Orthorhombic Li2VAlO4 from first principles

The starting structure is Materials Project mp-755737.

Method
The geometry is from PBEsol (420 eV cutoff) under symmetry constraints. Single-point runs followed with r2SCAN+D3(BJ)-ATM. Values from the machine-learned potential PET-OMat-S follow a separate relaxation.

Computing times, on virtual CPUs of a shared Intel Xeon (Granite Rapids) server
Method | k-points | One run
PBEsol | 4×4×6 | 1.7 min on 2 CPUs
r2SCAN+D3(BJ)-ATM | 4×4×6 | 3.1 min on 2 CPUs
HSE06+D3(BJ) | 2×2×3 | 7.2 min on 1 CPU
PET-OMat-S | n/a | under 1 s on 1 CPU
One run is the wall time to compute the 16-atom cell from scratch, at fixed geometry with those k-points, plus any analysis of its bands, orbitals and charges, which differs between methods.

Bulk Li2VAlO4 was computed with parallel spins. At its relaxed geometry under PBEsol, one antiparallel start ends within 15 meV per magnetic atom, so the true order is left open.

Structure
The crystal is orthorhombic (Pmmn). Its primitive cell in extended XYZ format, in Å:
16
Lattice="6.5081 0 0 0 5.8995 0 0 0 4.0339" pbc="T T T"
Li 1.644 4.967 3.782
Li 1.61 0.932 1.765
Li 4.864 4.967 3.782
Li 4.898 0.932 1.765
O 0 3.812 3.782
O 0 2.147 1.765
O 1.702 1.062 3.782
O 1.552 4.837 1.765
O 3.254 3.752 3.782
O 3.254 2.087 1.765
O 4.956 4.837 1.765
O 4.807 1.062 3.782
Al 0 3.947 1.765
Al 3.254 1.952 3.782
V 0 1.927 3.782
V 3.254 3.973 1.765

Properties
Property | Method and value
Band gap (eV) | PBEsol gives 0.00, r2SCAN+D3(BJ)-ATM gives 0.74
Formation energy (eV/atom) | PBEsol gives −2.401
Spin moment per atom (μB) | PBEsol gives 0.25, r2SCAN+D3(BJ)-ATM gives 0.25
Volume per atom (Å³) | PBEsol gives 9.68, PET-OMat-S gives 10.17
Bulk modulus (GPa) | PBEsol gives 121, PET-OMat-S gives 113
Harmonic-mean electron mass (m_e) | r2SCAN+D3(BJ)-ATM gives 4.900

It has no band gap in PBEsol.

Stability
At 0 K, PBEsol finds no imaginary vibration at the zone centre.